Relaxed structures: Ga4AlP5

The amount of Si in Ga4AlP5 was varied, by putting it in place of one P atom (site 1 of 5) in cells of 30 and 10 atoms. In each cell the atoms and the lattice relaxed.

Si substituting for P (site 1 of 5) in Ga4AlP5 (R3m), 6.67% Si, relaxed in LDA (VASP):
30
Lattice="-5.7482 3.3211 -0.0011 -5.7462 -3.3176 -0.0021 1.9198 1.1084 15.5998" pbc="T T T"
Ga -3.834 0 0.016
Ga -0.002 -0.001 0.017
Si -7.66 0.004 2.342
P -3.83 0.003 2.362
P -5.746 3.322 2.362
Ga -5.743 -1.109 3.119
Ga -1.917 -1.1 3.121
Ga -3.839 2.21 3.119
P -5.732 -1.11 5.469
P -1.913 -1.09 5.47
P -3.839 2.21 5.469
Ga -9.569 1.107 6.235
Ga -5.753 1.105 6.231
Ga -1.913 1.117 6.237
P -9.571 1.11 8.578
P -5.746 1.109 8.574
P -1.911 1.114 8.58
Ga -3.829 0.004 9.341
Ga -5.744 3.322 9.341
Ga -7.658 0.005 9.35
P -7.656 0.006 11.691
P -3.833 0.005 11.684
P -5.745 3.317 11.684
Al -5.744 -1.112 12.469
Al -1.92 -1.099 12.47
Al -3.826 2.218 12.471
P -5.744 -1.11 14.818
P -1.919 -1.1 14.819
P -3.824 2.219 14.82
Ga -5.747 1.108 15.59

Si substituting for P (site 1 of 5) in Ga4AlP5 (R3m), 20% Si, relaxed in LDA (VASP):
10
Lattice="-3.8169 0 0 -1.9084 3.3055 0 1.9084 -1.1018 -15.8898" pbc="T T T"
Si -3.817 2.204 -13.572
Ga -1.908 1.102 -12.578
P -1.908 1.102 -10.257
Ga 0 0 -9.468
P 0 0 -7.132
Ga -3.817 2.204 -6.353
P -3.817 2.204 -4.014
Al -1.908 1.102 -3.218
P -1.908 1.102 -0.872
Ga 0 0 -0.066
